Relaxed structures: Rh3Co5

In Rh3Co5, a fraction x of the Co atoms was replaced by Ru. Every composition used one cell of 8 atoms with 5 of these sites, and the atoms and the lattice relaxed.

Rh3Co5 (P2/m), spin-polarized, relaxed in PBEsol (VASP):
{"group": "P2/m", "cell": {"a": 4.387, "b": 2.578, "c": 8.468, "beta": 100.0}, "sites": [["Co", "1a", 0, 0, 0], ["Co", "1e", 0.5, 0.5, 0], ["Co", "1g", 0.5, 0, 0.5], ["Co", "2n", 0.2493, 0.5, 0.2449], ["Rh", "1f", 0, 0.5, 0.5], ["Rh", "2m", 0.2572, 0, 0.7568]]}

Rh3Co3Ru2 (P2/m), spin-polarized, relaxed in PBEsol (VASP):
{"group": "P2/m", "cell": {"a": 4.469, "b": 2.605, "c": 8.597, "beta": 100.91}, "sites": [["Co", "1e", 0.5, 0.5, 0], ["Co", "2n", 0.2473, 0.5, 0.2476], ["Rh", "1f", 0, 0.5, 0.5], ["Rh", "2m", 0.2605, 0, 0.7567], ["Ru", "1a", 0, 0, 0], ["Ru", "1g", 0.5, 0, 0.5]]}

Rh3CoRu4 (P2/m), spin-polarized, relaxed in PBEsol (VASP):
{"group": "P2/m", "cell": {"a": 4.58, "b": 2.643, "c": 8.743, "beta": 99.81}, "sites": [["Co", "1a", 0, 0, 0], ["Rh", "1f", 0, 0.5, 0.5], ["Rh", "2m", 0.2495, 0, 0.7543], ["Ru", "1e", 0.5, 0.5, 0], ["Ru", "1g", 0.5, 0, 0.5], ["Ru", "2n", 0.2485, 0.5, 0.2452]]}

Rh3Ru5 (P2/m), relaxed in PBEsol (VASP):
{"group": "P2/m", "cell": {"a": 4.625, "b": 2.66, "c": 8.845, "beta": 100.06}, "sites": [["Rh", "1f", 0, 0.5, 0.5], ["Rh", "2m", 0.2524, 0, 0.7522], ["Ru", "1a", 0, 0, 0], ["Ru", "1e", 0.5, 0.5, 0], ["Ru", "1g", 0.5, 0, 0.5], ["Ru", "2n", 0.2508, 0.5, 0.2491]]}
